Relaxed structures: LaRh6Se8

One point defect at a time was put into LaRh6Se8: Se vacancy (3-fold site); Se-on-Rh antisite; C interstitial. The perfect cell has 30 atoms. Its lattice was held, and the atoms relaxed.

LaRh6Se8 (R-3), relaxed in r2SCAN:
{"group": "R-3", "cell": {"a": 9.406, "c": 11.757}, "sites": [["La", "3a", 0, 0, 0], ["Rh", "18f", 0.0185, 0.8171, 0.3887], ["Se", "6c", 0, 0, 0.2525], ["Se", "18f", 0.0044, 0.6192, 0.2457]]}

LaRh6Se8 (R-3), relaxed in PBEsol:
{"group": "R-3", "cell": {"a": 9.234, "c": 11.733}, "sites": [["La", "3a", 0, 0, 0], ["Rh", "18f", 0.02, 0.818, 0.3877], ["Se", "6c", 0, 0, 0.2489], ["Se", "18f", 0.0029, 0.619, 0.2436]]}

A neutral Se vacancy (3-fold site) in LaRh6Se8 (R-3), 30-atom cell, relaxed in r2SCAN:
{"group": "R3", "cell": {"a": 9.406, "c": 23.515}, "sites": [["La", "3a", 0, 0, 0.0048], ["La", "3a", 0, 0, 0.4991], ["Rh", "9b", 0.0137, 0.1987, 0.8069], ["Rh", "9b", 0.0176, 0.201, 0.3031], ["Rh", "9b", 0.1446, 0.6826, 0.3613], ["Rh", "9b", 0.1685, 0.6911, 0.8626], ["Se", "3a", 0, 0, 0.3723], ["Se", "3a", 0, 0, 0.627], ["Se", "3a", 0, 0, 0.8761], ["Se", "9b", 0.0048, 0.3842, 0.3776], ["Se", "9b", 0.0064, 0.392, 0.8746], ["Se", "9b", 0.0419, 0.7011, 0.4574], ["Se", "9b", 0.0517, 0.7144, 0.9553]]}

A neutral Se vacancy (3-fold site) in LaRh6Se8 (R-3), 30-atom cell, relaxed in PBEsol:
{"group": "R3", "cell": {"a": 9.234, "c": 23.467}, "sites": [["La", "3a", 0, 0, 0.0066], ["La", "3a", 0, 0, 0.4985], ["Rh", "9b", 0.0146, 0.1993, 0.8079], ["Rh", "9b", 0.0201, 0.2016, 0.3031], ["Rh", "9b", 0.1457, 0.6847, 0.3605], ["Rh", "9b", 0.17, 0.6937, 0.8616], ["Se", "3a", 0, 0, 0.3737], ["Se", "3a", 0, 0, 0.6249], ["Se", "3a", 0, 0, 0.8785], ["Se", "9b", 0.0029, 0.3912, 0.8757], ["Se", "9b", 0.0064, 0.383, 0.3783], ["Se", "9b", 0.0402, 0.7005, 0.4563], ["Se", "9b", 0.0509, 0.7169, 0.9543]]}

A neutral Se-on-Rh antisite in LaRh6Se8 (R-3), 30-atom cell, relaxed in r2SCAN:
30
Lattice="-9.4063 0 0 -4.7031 -8.1461 0 4.7031 -2.7154 7.8383" pbc="T T T"
Rh -5.785 -4.178 0.57
Rh -5.474 -1.078 0.648
Rh -2.96 -2.86 0.804
Se -9.505 -5.45 0.916
Se -7.618 -2.227 1.018
Se -3.578 -5.391 1.086
Se -2.942 -0.397 1.077
Se -6.912 -4.966 2.547
Se -10.497 -8.279 2.918
Se -1.629 -3.032 2.922
Se -4.61 -8.165 3.009
Rh -6.531 -2.595 3.186
Rh -3.687 -1.315 3.272
Rh -3.581 -4.499 3.416
La -0.13 -5.554 3.922
Se -5.342 -5.997 3.956
Rh -5.697 -9.513 4.698
Rh -2.853 -8.265 4.685
Se -4.701 -2.841 4.812
Se -7.682 -7.847 4.951
Se 1.101 -2.669 4.954
Se -2.678 -5.842 5.228
Se -6.516 -10.456 6.819
Se -1.769 -8.597 6.823
Se -5.909 -5.516 6.917
Se 0.067 -5.429 6.916
Rh -3.901 -9.77 7.183
Rh -6.577 -8.05 7.156
Rh -3.71 -6.611 7.282
La -4.787 -2.814 7.802

A neutral Se-on-Rh antisite in LaRh6Se8 (R-3), 30-atom cell, relaxed in PBEsol:
30
Lattice="-9.234 0 0 -4.617 -7.9969 0 4.617 -2.6656 7.8222" pbc="T T T"
Rh -5.704 -4.089 0.587
Rh -5.368 -1.053 0.627
Rh -2.907 -2.831 0.774
Se -9.367 -5.363 0.955
Se -7.491 -2.21 1.045
Se -3.541 -5.297 1.125
Se -2.872 -0.385 1.078
Se -6.813 -4.887 2.55
Se -10.287 -8.122 2.891
Se -1.553 -2.962 2.86
Se -4.498 -8.042 2.952
Rh -6.397 -2.535 3.208
Rh -3.566 -1.293 3.271
Rh -3.489 -4.397 3.427
La -0.163 -5.431 3.911
Se -5.241 -5.9 3.995
Rh -5.592 -9.337 4.668
Rh -2.783 -8.135 4.657
Se -4.593 -2.766 4.844
Se -7.539 -7.659 4.943
Se 1.09 -2.645 4.963
Se -2.636 -5.743 5.25
Se -6.4 -10.27 6.771
Se -1.735 -8.44 6.805
Se -5.821 -5.396 6.843
Se 0.046 -5.344 6.857
Rh -3.856 -9.605 7.179
Rh -6.492 -7.874 7.151
Rh -3.67 -6.519 7.262
La -4.655 -2.742 7.798

A neutral C interstitial in LaRh6Se8 (R-3), 30-atom cell, relaxed in r2SCAN:
31
Lattice="-9.4063 0 0 -4.7031 -8.1461 0 4.7031 -2.7154 7.8383" pbc="T T T"
Rh -5.527 -4.304 0.602
Rh -2.652 -2.873 0.65
Rh -5.346 -1.144 0.666
Se -3.423 -5.523 0.938
Se -9.235 -5.499 0.969
Se -2.854 -0.448 1.009
Se -7.583 -2.142 1.089
Se -4.751 -8.157 2.837
Se -6.482 -4.965 2.774
Se -10.443 -8.212 2.865
Se -1.681 -3.175 2.912
Rh -3.825 -4.462 3.093
Rh -6.488 -2.509 3.214
Rh -3.589 -1.269 3.225
La -9.343 -5.604 3.971
C -3.432 -5.961 4.334
Rh -2.942 -7.895 4.369
Rh -5.41 -6.447 4.42
Rh -5.615 -9.614 4.573
Se -4.651 -2.798 4.744
Se 1.15 -2.78 4.902
Se -7.499 -7.836 4.966
Se -2.461 -5.13 5.718
Se -1.768 -8.41 6.637
Se -6.327 -10.418 6.834
Se -5.6 -5.521 6.774
Se 0.26 -5.488 6.949
Rh -3.781 -9.805 7.117
Rh -6.293 -7.992 7.179
Rh -3.398 -6.626 7.388
La -0.105 -10.774 7.695

A neutral C interstitial in LaRh6Se8 (R-3), 30-atom cell, relaxed in PBEsol:
31
Lattice="-9.234 0 0 -4.617 -7.9969 0 4.617 -2.6656 7.8222" pbc="T T T"
Rh -5.419 -4.234 0.576
Rh -2.589 -2.85 0.645
Rh -5.232 -1.137 0.641
Se -9.051 -5.415 1.019
Se -3.328 -5.427 0.952
Se -2.79 -0.447 1.045
Se -7.474 -2.088 1.095
Se -6.375 -4.863 2.735
Se -10.243 -8.05 2.818
Se -4.68 -8.006 2.799
Se -1.631 -3.12 2.902
Rh -3.776 -4.372 3.088
Rh -6.382 -2.43 3.22
Rh -3.507 -1.256 3.246
La -9.215 -5.522 3.963
Rh -2.879 -7.796 4.349
C -3.348 -5.856 4.326
Rh -5.328 -6.31 4.398
Rh -5.531 -9.425 4.567
Se -4.582 -2.755 4.772
Se 1.129 -2.729 4.914
Se -7.365 -7.677 4.985
Se -2.423 -5.003 5.735
Se -1.73 -8.258 6.575
Se -5.492 -5.394 6.737
Se -6.23 -10.244 6.814
Se 0.279 -5.397 6.886
Rh -3.71 -9.647 7.123
Rh -6.138 -7.829 7.167
Rh -3.34 -6.522 7.377
La -0.13 -10.54 7.686
